Orthorhombic Hf3GeN from first principles

The starting structure is a calculated one, made by putting other elements into a structure from the Materials Project or the Crystallography Open Database and relaxing it with the learned potential PET-OMat.

How was it computed?
r2SCAN: meta-GGA DFT (VASP), gave the structure
PET-MAD-S 1.6: machine-learned potential, relaxed for itself

Computing times, on virtual CPUs of a shared AMD EPYC server
Method | k-points | One run
r2SCAN (VASP) | 10×10×4 | 4.1 min on 12 CPUs
r2SCAN-L (VASP) | 10×10×4 | 3.2 min on 8 CPUs
PET-MAD-S 1.6 | n/a | under 1 s on 1 CPU
One run is the wall time to compute the 10-atom cell from scratch, at fixed geometry with those k-points, plus any analysis of its bands, orbitals and charges, which differs between methods.

The density of states is a broadened average over interpolated bands, and can be 20% or more from the value at the Fermi level itself. The k-mesh alone can make changes of about 3% in the density of states, so its trend here is hardly resolved.

Where are the atoms?
The crystal is orthorhombic, Cmcm (No. 63), with a = 3.422 Å, b = 11.030 Å, c = 8.490 Å. Its sites are N 4a (0, 0, 0); Ge 4c (0, 0.2544, 1/4); Hf 4c (0, 0.0560, 3/4), 8f (0, 0.6309, 0.053).

What is known of its stability?
At 0 K, PET-MAD-S 1.6 finds no imaginary vibration in a supercell of 80 atoms.

What does the calculation predict?
Property | r2SCAN | PET-MAD-S 1.6
Formation energy (eV/atom) | −1.260 | −1.199
Volume per atom (Å³) | 16.02 | 16.08
Bulk modulus (GPa) | n/a | 155
Density of states at E_F (states/eV per atom) | 0.38 | n/a

It has no band gap in r2SCAN, and the states at the Fermi level are mainly Hf d.